Crystal record: GaAl2As2Bi (Cm)

GaAl2As2Bi was derived from GaAl2As2Sb (Cm; itself made from AlAs by substitution) by replacing Sb by Bi.

The geometry is from r2SCAN (our DFT code, 500 eV cutoff) under symmetry constraints. Single-point runs followed with G0W0@HSE06 (VASP).

Computing times, on virtual CPUs of a shared AMD EPYC server
Method | k-points | One run
r2SCAN (our DFT code) | 6×6×5 | 62 s on 1 CPU
r2SCAN (VASP) | 6×6×5 | not given
SCAN (GPAW) | 6×6×5 | not given
mTASK (VASP) | 6×6×5 | not given
ωB97X (VASP) | 4×4×3 | not given
HSE06 (our DFT code) | 4×4×3 | 53 s on 1 CPU
G0W0@HSE06 (VASP) | 3×3×2 | not given
evGW0@r2SCAN (VASP) | 3×3×2 | not given
One run is the wall time to compute the 6-atom cell from scratch, at fixed geometry with those k-points, plus any analysis of its bands, orbitals and charges, which differs between methods.

The G0W0@HSE06 gap is rough, as its basis and k-mesh aren't fully converged. Spin-orbit coupling is left out of the properties listed below, though the crystal holds Bi. For the thermal conductivity, force constants were fitted to randomly displaced supercells, with k-meshes of their own, for the phonons' Boltzmann equation with three-phonon, four-phonon and isotope scattering. The crystal is perfect, ordered and at its 0 K volume, and conduction and scattering by electrons are left out. With r2SCAN or PBEsol, half of about 90 measured crystals came within a fifth and nine in ten within a factor of 2, not counting the softest and most anharmonic, for which no value is given. Where a gap was too narrow for Born charges, long-range dipole forces are left out, which in tests changed a value by up to about 10%. A random alloy can conduct several times less than an ordered one, and tens of times less if its masses differ widely. A learned potential lacks long-range dipole forces, and is typically 10 to 25% from DFT.

The crystal is monoclinic (Cm). Its primitive cell in POSCAR format:
GaAl2As2Bi
1.0
6.9076 -2.0847 0.003
6.9076 2.0847 0.003
-2.5095 0 5.3331
Al Ga As Bi
2 1 2 1
Direct
0.9875 0.9875 0.9699
0.6672 0.6672 0.7013
0.3452 0.3452 0.3302
0.4975 0.4975 0.7485
0.8362 0.8362 0.0867
0.1664 0.1664 0.4135

Property | r2SCAN | G0W0@HSE06
Band gap (eV) | 0.56 | 1.19
Formation energy (eV/atom) | −0.336 | n/a
Volume per atom (Å³) | 25.60 | n/a
Mean lattice thermal conductivity at 300 K (W/(m K)) | 18.3 | n/a

In r2SCAN the gap is direct; the valence edge is mainly Bi p and As p. The self-consistent evGW0@r2SCAN in the program VASP gives a band gap of 1.15 eV. ωB97X typically makes a semiconductor's gap 4.2 eV too wide. The hybrid ωB97X in the program VASP disagrees on the band gap, giving 4.93 eV. All-electron LDA (VWN) in the program FLEUR disagrees on the band gap, giving 0.00 eV. The cohesive energies that follow leave out zero-point motion and spin-orbit coupling. Auxiliary-field quantum Monte Carlo (AFQMC, in our DFT code with VASP) gives a cohesive energy of 3.44 ± 0.09 eV/atom at the r2SCAN geometry, while PBEsol gives 3.60, r2SCAN gives 3.34, Hartree-Fock gives 1.81 and the RPA on Hartree-Fock's orbitals gives 3.05.

At 0 K, r2SCAN finds no imaginary vibration at the zone centre.